Trigonal AuPO2 from first principles

AuPO2 was modelled from AuSbO2 (C2/m; itself made from FeO by substitution) by replacing Sb by P.

We optimised the atoms and lattice with plane-wave PBEsol in Quantum ESPRESSO, keeping the symmetry. For comparison we relaxed it with the machine-learned potential MACE-MPA-0.

Computing times, on virtual CPUs of a shared server
Method | k-points | One run
PBEsol (Quantum ESPRESSO) | 11×11×11 | 1.8 min on 1 CPU
MACE-MPA-0 | n/a | under 1 s on 1 CPU
One run is the wall time to compute the 4-atom cell from scratch, at fixed geometry with those k-points, plus any analysis of its bands, orbitals and charges, which differs between methods.

A machine-learned potential finds that this structure, once disturbed, distorts and gains at least 560 meV per atom. The density of states is a broadened average over interpolated bands, and can be 20% or more from the value at the Fermi level itself. The orbitals' densities at the program's own Fermi level add up to more than the PBEsol density of states. Two such values in three are over 10% too low, and some by half. The formation energy's elemental references include orthorhombic P.

Method | Formation energy (eV/atom) | Volume per atom (Å³) | Bulk modulus (GPa) | Density of states at E_F (states/eV per atom)
PBEsol | −0.338 | 12.85 | n/a | 0.10
MACE-MPA-0 | −0.445 | 13.42 | 95 | n/a

It has no band gap in PBEsol.

At 0 K, MACE-MPA-0 finds it unstable, with imaginary vibration at the zone centre (down to 331i cm⁻¹).

{"space_group": "R-3m (No. 166, hexagonal axes)", "abc_angstrom": [3.07, 3.07, 18.901], "angles": [90, 90, 120], "sites": [["O", "6c", 0, 0, 0.1098], ["P", "3b", 0, 0, 0.5], ["Au", "3a", 0, 0, 0]]}